Relaxed structures: CsK2Rb2F5

A uniaxial stress strained CsK2Rb2F5 along [001]. Positive strain is tensile. Indices refer to the conventional cell of the ordered crystal (C2/m). The atoms and the rest of the lattice relaxed, so that the only stress is the imposed one.

CsK2Rb2F5 (C2/m), relaxed in r2SCAN+D3(BJ)-ATM:
{"group": "C2/m", "cell": {"a": 13.113, "b": 3.917, "c": 9.63, "beta": 119.41}, "sites": [["Cs", "2a", 0, 0, 0], ["F", "2c", 0, 0, 0.5], ["F", "4i", 0.1155, 0.5, 0.8961], ["F", "4i", 0.2101, 0, 0.3044], ["K", "4i", 0.2001, 0, 0.7987], ["Rb", "4i", 0.0981, 0.5, 0.3994]]}

CsK2Rb2F5 (C2/m), -1% uniaxial strain along [001], relaxed in r2SCAN:
{"group": "C2/m", "cell": {"a": 13.181, "b": 3.948, "c": 9.581, "beta": 119.08}, "sites": [["Cs", "2a", 0, 0, 0], ["F", "2c", 0, 0, 0.5], ["F", "4i", 0.1154, 0.5, 0.8961], ["F", "4i", 0.2098, 0, 0.3042], ["K", "4i", 0.2002, 0, 0.7991], ["Rb", "4i", 0.0983, 0.5, 0.4]]}

CsK2Rb2F5 (C2/m), -1% uniaxial strain along [001], relaxed in PBEsol:
{"group": "C2/m", "cell": {"a": 13.122, "b": 3.927, "c": 9.542, "beta": 119.09}, "sites": [["Cs", "2a", 0, 0, 0], ["F", "2c", 0, 0, 0.5], ["F", "4i", 0.1138, 0.5, 0.8961], ["F", "4i", 0.2089, 0, 0.3034], ["K", "4i", 0.2001, 0, 0.7997], ["Rb", "4i", 0.0988, 0.5, 0.401]]}

CsK2Rb2F5 (C2/m), -1% uniaxial strain along [001], relaxed in r2SCAN+D3(BJ)-ATM:
{"group": "C2/m", "cell": {"a": 13.121, "b": 3.93, "c": 9.534, "beta": 119.09}, "sites": [["Cs", "2a", 0, 0, 0], ["F", "2c", 0, 0, 0.5], ["F", "4i", 0.1157, 0.5, 0.8963], ["F", "4i", 0.21, 0, 0.3045], ["K", "4i", 0.2002, 0, 0.7987], ["Rb", "4i", 0.0981, 0.5, 0.3993]]}

CsK2Rb2F5 (C2/m), -2% uniaxial strain along [001], relaxed in r2SCAN:
{"group": "C2/m", "cell": {"a": 13.189, "b": 3.962, "c": 9.484, "beta": 118.76}, "sites": [["Cs", "2a", 0, 0, 0], ["F", "2c", 0, 0, 0.5], ["F", "4i", 0.1155, 0.5, 0.8963], ["F", "4i", 0.2098, 0, 0.3043], ["K", "4i", 0.2003, 0, 0.799], ["Rb", "4i", 0.0983, 0.5, 0.3999]]}

CsK2Rb2F5 (C2/m), -2% uniaxial strain along [001], relaxed in PBEsol:
{"group": "C2/m", "cell": {"a": 13.127, "b": 3.94, "c": 9.446, "beta": 118.77}, "sites": [["Cs", "2a", 0, 0, 0], ["F", "2c", 0, 0, 0.5], ["F", "4i", 0.114, 0.5, 0.8964], ["F", "4i", 0.2089, 0, 0.3036], ["K", "4i", 0.2002, 0, 0.7997], ["Rb", "4i", 0.0988, 0.5, 0.4009]]}

CsK2Rb2F5 (C2/m), -2% uniaxial strain along [001], relaxed in r2SCAN+D3(BJ)-ATM:
{"group": "C2/m", "cell": {"a": 13.13, "b": 3.944, "c": 9.437, "beta": 118.77}, "sites": [["Cs", "2a", 0, 0, 0], ["F", "2c", 0, 0, 0.5], ["F", "4i", 0.1159, 0.5, 0.8965], ["F", "4i", 0.21, 0, 0.3046], ["K", "4i", 0.2003, 0, 0.7986], ["Rb", "4i", 0.0981, 0.5, 0.3993]]}

CsK2Rb2F5 (C2/m), -3% uniaxial strain along [001], relaxed in r2SCAN:
{"group": "C2/m", "cell": {"a": 13.197, "b": 3.976, "c": 9.387, "beta": 118.43}, "sites": [["Cs", "2a", 0, 0, 0], ["F", "2c", 0, 0, 0.5], ["F", "4i", 0.1157, 0.5, 0.8965], ["F", "4i", 0.2097, 0, 0.3045], ["K", "4i", 0.2004, 0, 0.799], ["Rb", "4i", 0.0983, 0.5, 0.3999]]}

CsK2Rb2F5 (C2/m), -3% uniaxial strain along [001], relaxed in PBEsol:
{"group": "C2/m", "cell": {"a": 13.133, "b": 3.954, "c": 9.349, "beta": 118.45}, "sites": [["Cs", "2a", 0, 0, 0], ["F", "2c", 0, 0, 0.5], ["F", "4i", 0.1142, 0.5, 0.8967], ["F", "4i", 0.2089, 0, 0.3037], ["K", "4i", 0.2003, 0, 0.7997], ["Rb", "4i", 0.0988, 0.5, 0.4008]]}

CsK2Rb2F5 (C2/m), -3% uniaxial strain along [001], relaxed in r2SCAN+D3(BJ)-ATM:
{"group": "C2/m", "cell": {"a": 13.138, "b": 3.958, "c": 9.341, "beta": 118.44}, "sites": [["Cs", "2a", 0, 0, 0], ["F", "2c", 0, 0, 0.5], ["F", "4i", 0.116, 0.5, 0.8967], ["F", "4i", 0.2099, 0, 0.3047], ["K", "4i", 0.2004, 0, 0.7986], ["Rb", "4i", 0.0981, 0.5, 0.3993]]}

CsK2Rb2F5 (C2/m), -3% uniaxial strain along [001], other dimensions held, relaxed in r2SCAN:
{"group": "C2/m", "cell": {"a": 13.081, "b": 3.935, "c": 9.387, "beta": 118.66}, "sites": [["Cs", "2a", 0, 0, 0], ["F", "2c", 0, 0, 0.5], ["F", "4i", 0.1161, 0.5, 0.8967], ["F", "4i", 0.2101, 0, 0.3048], ["K", "4i", 0.2004, 0, 0.7984], ["Rb", "4i", 0.098, 0.5, 0.3989]]}

CsK2Rb2F5 (C2/m), -3% uniaxial strain along [001], other dimensions held, relaxed in PBEsol:
{"group": "C2/m", "cell": {"a": 13.024, "b": 3.915, "c": 9.349, "beta": 118.66}, "sites": [["Cs", "2a", 0, 0, 0], ["F", "2c", 0, 0, 0.5], ["F", "4i", 0.1146, 0.5, 0.8967], ["F", "4i", 0.2092, 0, 0.304], ["K", "4i", 0.2002, 0, 0.7991], ["Rb", "4i", 0.0985, 0.5, 0.3999]]}

CsK2Rb2F5 (C2/m), -3% uniaxial strain along [001], other dimensions held, relaxed in r2SCAN+D3(BJ)-ATM:
{"group": "C2/m", "cell": {"a": 13.02, "b": 3.917, "c": 9.341, "beta": 118.67}, "sites": [["Cs", "2a", 0, 0, 0], ["F", "2c", 0, 0, 0.5], ["F", "4i", 0.1165, 0.5, 0.897], ["F", "4i", 0.2103, 0, 0.3051], ["K", "4i", 0.2003, 0, 0.7979], ["Rb", "4i", 0.0977, 0.5, 0.3982]]}
